Monoclinic BaSr3Ca2S6 from first principles

BaSr3Ca2S6 was modelled from Ba2CaS3 (P-3m1) by replacing 75% of the Ba by Sr in an ordered pattern.

We optimised the atoms and lattice with plane-wave r2SCAN, keeping the symmetry. For comparison we relaxed it with the hybrid HSE06 and PBEsol.

Computing times, on virtual CPUs of a shared AMD EPYC server
Method | k-points | One run
r2SCAN | 6×6×6 | 4.7 min on 1 CPU
PBEsol | 6×6×6 | 2.8 min on 1 CPU
HSE06 | 4×4×4 | 2.4 min on 2 CPUs
One run is the wall time to compute the 12-atom cell from scratch, at fixed geometry with those k-points, plus any analysis of its bands, orbitals and charges, which differs between methods. Semilocal runs correct the energies, forces and stresses of HSE06 for a coarse k-mesh, and a single run's time leaves them out.

The formation energy's elemental references include the S8 molecule. The HSE06 k-mesh is coarse, which can put its gap about 0.05 eV off.

Property | r2SCAN | HSE06 | PBEsol
Band gap (eV) | 2.74 | 3.30 | 2.13
Formation energy (eV/atom) | −2.450 | −2.304 | −2.183
Volume per atom (Å³) | 26.94 | 26.86 | 25.96
Mean static permittivity | 11.3 | n/a | 12.3
Bulk modulus (GPa) | n/a | n/a | 54
Harmonic-mean hole mass (m_e) | 0.57 | 0.53 | 0.50

In r2SCAN the gap is indirect; the valence edge is mainly S p; the conduction edge is mainly Sr d, Ba d and Ca d.

At 0 K, r2SCAN finds no imaginary vibration at the zone centre. Its r2SCAN energy of mixing from Ba2CaS3 and Sr2CaS3 in the P-3m1 structure is +8 meV/atom.

The crystal is monoclinic (Cm). Its primitive cell in POSCAR format:
BaSr3Ca2S6
1.0
-4.2332 0 0
0 7.3427 0.0009
-2.1166 -3.6726 -10.4005
S Ca Sr Ba
6 2 3 1
Direct
0.2481 0.7595 0.5037
0.7451 0.2471 0.5097
0.4241 0.9012 0.1517
0.927 0.4147 0.1459
0.5767 0.0869 0.8465
0.0787 0.5908 0.8425
0.0014 0.9964 0.9973
0.502 0.5 0.996
0.1613 0.1706 0.6774
0.6632 0.6715 0.6735
0.8359 0.8309 0.3283
0.3363 0.3304 0.3274